Relaxed structures: InBAs2

Films of InBAs2 with (11-20) faces were cut to different thicknesses. Each has the bulk's composition, and bare surfaces. Indices refer to the conventional cell of the ordered crystal (R3m). The in-plane lattice was held at the bulk's, and all atoms relaxed.

InBAs2 (R3m), relaxed in LDA (VASP):
{"group": "R3m", "cell": {"a": 3.771, "c": 19.441}, "sites": [["As", "3a", 0, 0, 0.0123], ["As", "3a", 0, 0, 0.4816], ["B", "3a", 0, 0, 0.3771], ["In", "3a", 0, 0, 0.879]]}

The (11-20) surface of InBAs2 (R3m), 3.8 Å film, relaxed in LDA (VASP):
8
Lattice="6.8358 -0.0009 0 -2.0799 6.1923 0 0 0 14.8855" pbc="T T F"
As 0.858 6.086 6.028
As -0.95 3.417 6.758
B -0.723 5.418 7.097
In 3.64 2.107 7.18
In 2.6 5.203 7.705
B 0.317 2.322 7.789
As 0.09 0.321 8.127
As 1.898 2.99 8.858

The (11-20) surface of InBAs2 (R3m), 5.7 Å film, relaxed in LDA (VASP):
12
Lattice="6.8358 -0.0009 0 -2.0799 6.1923 0 0 0 16.7709" pbc="T T F"
As 0.95 5.781 6.137
In 3.524 2.058 6.552
As -1.051 3.414 7.119
B -0.526 5.411 7.496
As 0.09 0.348 8.385
B 0.226 2.383 8.385
As 2.083 3.125 8.385
In 2.36 5.705 8.385
B -0.526 5.411 9.275
As -1.051 3.414 9.652
In 3.524 2.058 10.219
As 0.95 5.781 10.634

The (11-20) surface of InBAs2 (R3m), 7.5 Å film, relaxed in LDA (VASP):
16
Lattice="6.8358 -0.0009 0 -2.0799 6.1923 0 0 0 18.6564" pbc="T T F"
As 0.851 5.899 5.923
In 3.684 2.089 6.74
As -0.77 3.315 6.74
B -0.721 5.378 7.074
In 2.406 5.527 8.079
As 0.173 0.198 8.41
B 0.071 2.423 8.49
As 2.037 3.034 8.464
As -0.867 3.294 10.247
B -0.969 5.519 10.166
As 0.997 6.131 10.192
In 3.446 2.431 10.577
B 0.319 2.282 11.582
As 0.27 0.218 11.916
In 2.644 5.185 11.916
As 1.891 2.803 12.733
